Relaxed structures: MgCu4Sn

In MgCu4Sn, every Cu atom was replaced by Ag, Pt or Au. Each began in the structure of MgCu4Sn, and the atoms and the lattice relaxed within its symmetry.

MgAu4Sn (F-43m), held on the lattice of MgCu4Sn, relaxed in PBE (GPAW):
{"group": "F-43m", "cell": {"a": 7.095}, "sites": [["Au", "16e", 0.1248, 0.1248, 0.3752], ["Mg", "4d", 0.25, 0.25, 0.75], ["Sn", "4a", 0, 0, 0]]}
